Relaxed structures: Ca2PbCl6

Biaxial strain was applied to Ca2PbCl6 in the (0001) plane. Positive strain is tensile. The atoms and the rest of the lattice relaxed, so that the only stress is the imposed one.

Ca2PbCl6 (P-31m), relaxed in rev-vdW-DF2 (Quantum ESPRESSO):
{"group": "P-31m", "cell": {"a": 7.209, "c": 5.773}, "sites": [["Ca", "2c", "1/3", "2/3", 0], ["Cl", "6k", 0, 0.3499, 0.2493], ["Pb", "1a", 0, 0, 0]]}

Ca2PbCl6 (P-31m), relaxed in vdW-DF-cx (SIESTA):
{"group": "P-31m", "cell": {"a": 7.225, "c": 5.723}, "sites": [["Ca", "2c", "1/3", "2/3", 0], ["Cl", "6k", 0, 0.3498, 0.2512], ["Pb", "1a", 0, 0, 0]]}

Ca2PbCl6 (P-31m), -1.5% biaxial strain in the (0001) plane, relaxed in HSE06+D3 (VASP):
{"group": "P-31m", "cell": {"a": 7.15, "c": 5.98}, "sites": [["Ca", "2c", "1/3", "2/3", 0], ["Cl", "6k", 0, 0.3486, 0.2421], ["Pb", "1a", 0, 0, 0]]}

Ca2PbCl6 (P-31m), -1.5% biaxial strain in the (0001) plane, relaxed in rev-vdW-DF2 (Quantum ESPRESSO):
{"group": "P-31m", "cell": {"a": 7.101, "c": 5.865}, "sites": [["Ca", "2c", "1/3", "2/3", 0], ["Cl", "6k", 0, 0.3508, 0.2511], ["Pb", "1a", 0, 0, 0]]}

Ca2PbCl6 (P-31m), -1.5% biaxial strain in the (0001) plane, relaxed in r2SCAN+D3(BJ) (VASP):
{"group": "P-31m", "cell": {"a": 7.104, "c": 5.835}, "sites": [["Ca", "2c", "1/3", "2/3", 0], ["Cl", "6k", 0, 0.3492, 0.2504], ["Pb", "1a", 0, 0, 0]]}

Ca2PbCl6 (P-31m), -1.5% biaxial strain in the (0001) plane, relaxed in vdW-DF-cx (SIESTA):
{"group": "P-31m", "cell": {"a": 7.117, "c": 5.823}, "sites": [["Ca", "2c", "1/3", "2/3", 0], ["Cl", "6k", 0, 0.3509, 0.2528], ["Pb", "1a", 0, 0, 0]]}

Ca2PbCl6 (P-31m), -0.75% biaxial strain in the (0001) plane, relaxed in HSE06+D3 (VASP):
{"group": "P-31m", "cell": {"a": 7.205, "c": 5.936}, "sites": [["Ca", "2c", "1/3", "2/3", 0], ["Cl", "6k", 0, 0.3483, 0.241], ["Pb", "1a", 0, 0, 0]]}

Ca2PbCl6 (P-31m), -0.75% biaxial strain in the (0001) plane, relaxed in rev-vdW-DF2 (Quantum ESPRESSO):
{"group": "P-31m", "cell": {"a": 7.155, "c": 5.82}, "sites": [["Ca", "2c", "1/3", "2/3", 0], ["Cl", "6k", 0, 0.3504, 0.2502], ["Pb", "1a", 0, 0, 0]]}

Ca2PbCl6 (P-31m), -0.75% biaxial strain in the (0001) plane, relaxed in r2SCAN+D3(BJ) (VASP):
{"group": "P-31m", "cell": {"a": 7.158, "c": 5.789}, "sites": [["Ca", "2c", "1/3", "2/3", 0], ["Cl", "6k", 0, 0.3488, 0.2494], ["Pb", "1a", 0, 0, 0]]}

Ca2PbCl6 (P-31m), -0.75% biaxial strain in the (0001) plane, relaxed in vdW-DF-cx (SIESTA):
{"group": "P-31m", "cell": {"a": 7.171, "c": 5.771}, "sites": [["Ca", "2c", "1/3", "2/3", 0], ["Cl", "6k", 0, 0.3504, 0.2521], ["Pb", "1a", 0, 0, 0]]}

Ca2PbCl6 (P-31m), +0.75% biaxial strain in the (0001) plane, relaxed in HSE06+D3 (VASP):
{"group": "P-31m", "cell": {"a": 7.314, "c": 5.847}, "sites": [["Ca", "2c", "1/3", "2/3", 0], ["Cl", "6k", 0, 0.3475, 0.2389], ["Pb", "1a", 0, 0, 0]]}

Ca2PbCl6 (P-31m), +0.75% biaxial strain in the (0001) plane, relaxed in rev-vdW-DF2 (Quantum ESPRESSO):
{"group": "P-31m", "cell": {"a": 7.263, "c": 5.728}, "sites": [["Ca", "2c", "1/3", "2/3", 0], ["Cl", "6k", 0, 0.3495, 0.2483], ["Pb", "1a", 0, 0, 0]]}

Ca2PbCl6 (P-31m), +0.75% biaxial strain in the (0001) plane, relaxed in r2SCAN+D3(BJ) (VASP):
{"group": "P-31m", "cell": {"a": 7.266, "c": 5.697}, "sites": [["Ca", "2c", "1/3", "2/3", 0], ["Cl", "6k", 0, 0.348, 0.2474], ["Pb", "1a", 0, 0, 0]]}

Ca2PbCl6 (P-31m), +0.75% biaxial strain in the (0001) plane, relaxed in vdW-DF-cx (SIESTA):
{"group": "P-31m", "cell": {"a": 7.279, "c": 5.672}, "sites": [["Ca", "2c", "1/3", "2/3", 0], ["Cl", "6k", 0, 0.3493, 0.2504], ["Pb", "1a", 0, 0, 0]]}

Ca2PbCl6 (P-31m), +1.5% biaxial strain in the (0001) plane, relaxed in HSE06+D3 (VASP):
{"group": "P-31m", "cell": {"a": 7.368, "c": 5.801}, "sites": [["Ca", "2c", "1/3", "2/3", 0], ["Cl", "6k", 0, 0.3472, 0.2378], ["Pb", "1a", 0, 0, 0]]}

Ca2PbCl6 (P-31m), +1.5% biaxial strain in the (0001) plane, relaxed in rev-vdW-DF2 (Quantum ESPRESSO):
{"group": "P-31m", "cell": {"a": 7.317, "c": 5.68}, "sites": [["Ca", "2c", "1/3", "2/3", 0], ["Cl", "6k", 0, 0.3491, 0.2473], ["Pb", "1a", 0, 0, 0]]}

Ca2PbCl6 (P-31m), +1.5% biaxial strain in the (0001) plane, relaxed in r2SCAN+D3(BJ) (VASP):
{"group": "P-31m", "cell": {"a": 7.32, "c": 5.649}, "sites": [["Ca", "2c", "1/3", "2/3", 0], ["Cl", "6k", 0, 0.3476, 0.2465], ["Pb", "1a", 0, 0, 0]]}

Ca2PbCl6 (P-31m), +1.5% biaxial strain in the (0001) plane, relaxed in vdW-DF-cx (SIESTA):
{"group": "P-31m", "cell": {"a": 7.333, "c": 5.617}, "sites": [["Ca", "2c", "1/3", "2/3", 0], ["Cl", "6k", 0, 0.3488, 0.2497], ["Pb", "1a", 0, 0, 0]]}

Ca2PbCl6 (P-31m), +1.5% biaxial strain in the (0001) plane, other dimensions held, relaxed in HSE06+D3 (VASP):
{"group": "P-31m", "cell": {"a": 7.368, "c": 5.891}, "sites": [["Ca", "2c", "1/3", "2/3", 0], ["Cl", "6k", 0, 0.3473, 0.235], ["Pb", "1a", 0, 0, 0]]}

Ca2PbCl6 (P-31m), +1.5% biaxial strain in the (0001) plane, other dimensions held, relaxed in rev-vdW-DF2 (Quantum ESPRESSO):
{"group": "P-31m", "cell": {"a": 7.317, "c": 5.773}, "sites": [["Ca", "2c", "1/3", "2/3", 0], ["Cl", "6k", 0, 0.3493, 0.2443], ["Pb", "1a", 0, 0, 0]]}

Ca2PbCl6 (P-31m), +1.5% biaxial strain in the (0001) plane, other dimensions held, relaxed in r2SCAN+D3(BJ) (VASP):
{"group": "P-31m", "cell": {"a": 7.32, "c": 5.743}, "sites": [["Ca", "2c", "1/3", "2/3", 0], ["Cl", "6k", 0, 0.3478, 0.2434], ["Pb", "1a", 0, 0, 0]]}

Ca2PbCl6 (P-31m), +1.5% biaxial strain in the (0001) plane, other dimensions held, relaxed in vdW-DF-cx (SIESTA):
{"group": "P-31m", "cell": {"a": 7.333, "c": 5.723}, "sites": [["Ca", "2c", "1/3", "2/3", 0], ["Cl", "6k", 0, 0.349, 0.246], ["Pb", "1a", 0, 0, 0]]}
